Magnetic moments of YMn6Ga6 (Immm)

The starting structure is that of YFe6Ga6 (Immm), with Fe replaced by Mn.

Method
VASP relaxed the atoms and the lattice in PBE, with PBE PAW potentials (Mn_pv, Ga_d, Y_sv), a 520 eV cutoff, Gaussian smearing of 0.1 eV and 5×3×3 k-points along the computed cell's own vectors. The spins are collinear and spin–orbit coupling is left out, so no moment has an orbital part. An atom's moment is the part within a sphere round it, so the atoms' moments needn't add up to the cell's. In a test, such moments on V to Ni lay typically 0.2 to 0.4 μB from measured ordered moments. In a test, a search of spin orders like the one below ended with antiparallel spins for three in four known antiferromagnets, and with parallel ones for seven in eight ferromagnets.

Computing times, on virtual CPUs of a shared Intel Xeon server
Method | k-points | Work | Runs | Total CPU time
PBE (VASP) | 5×3×3 | 1 cell of 26 atoms, relaxed | 15 | 26 h
A total includes any relaxation, mostly from another method's geometry, and further runs for band edges, spin states, other properties or references, whose cells and meshes can differ.

The PBE formation energy is against the pure elements, each relaxed by the same method, and has no fitted corrections. In a test on known compounds, such values lay typically 0.05 eV per atom from measured enthalpies, and over 0.18 in one case of ten. It doesn't show whether the crystal is stable against other compounds.

Results
Net spin moment of the 26-atom cell: PBE gives 0.00 μB
Formation energy: PBE gives −0.205 eV/atom
Volume: PBE gives 14.79 Å³ per atom

In PBE the state given has antiparallel spins that cancel, and no gap or one of under 0.1 eV. Its spins started with sizes of 4 μB on Mn. The cell was doubled to hold this order. The crystal was first relaxed from a start with parallel spins, and two other patterns of signs were then tried at that geometry. The lower lay 46 meV per atom of Mn below the first state, so it was relaxed in its turn and is the one given. The first had parallel spins, with a net moment of 20.62 μB for this cell. An order that wasn't tried may lie lower. The relaxation kept the symmetry of the atoms and their starting spins. Any distortions of under 0.02 Å were then averaged out.

Structure
The crystal is orthorhombic (Immm). Its 26-atom cell in fractional coordinates:
a, b, c = 5.16, 8.604, 8.658 Å; α, β, γ = 90°, 90°, 90°
Mn 0 0.5 0.2564
Mn 0.5 0 0.2436
Mn 0.75 0.75 0.25
Mn 0.75 0.25 0.75
Mn 0.25 0.25 0.25
Mn 0.75 0.25 0.25
Mn 0.5 0 0.7564
Mn 0 0.5 0.7436
Mn 0.25 0.25 0.75
Mn 0.25 0.75 0.25
Mn 0.75 0.75 0.75
Mn 0.25 0.75 0.75
Ga 0 0 0.3323
Ga 0 0 0.6677
Ga 0 0.6561 0
Ga 0 0.3439 0
Ga 0.5 0.1883 0
Ga 0 0.3117 0.5
Ga 0.5 0.5 0.8323
Ga 0.5 0.5 0.1677
Ga 0.5 0.1561 0.5
Ga 0.5 0.8439 0.5
Ga 0 0.6883 0.5
Ga 0.5 0.8117 0
Y 0 0 0
Y 0.5 0.5 0.5

Spin moments in μB, in the same order of atoms:
PBE: 2.04 2.04 −2.12 2.12 −2.12 −2.12 −2.04 −2.04 2.12 −2.12 2.12 2.12 0.05 −0.05 0.00 0.00 0.00 0.00 −0.05 0.05 0.00 0.00 0.00 0.00 0.00 0.00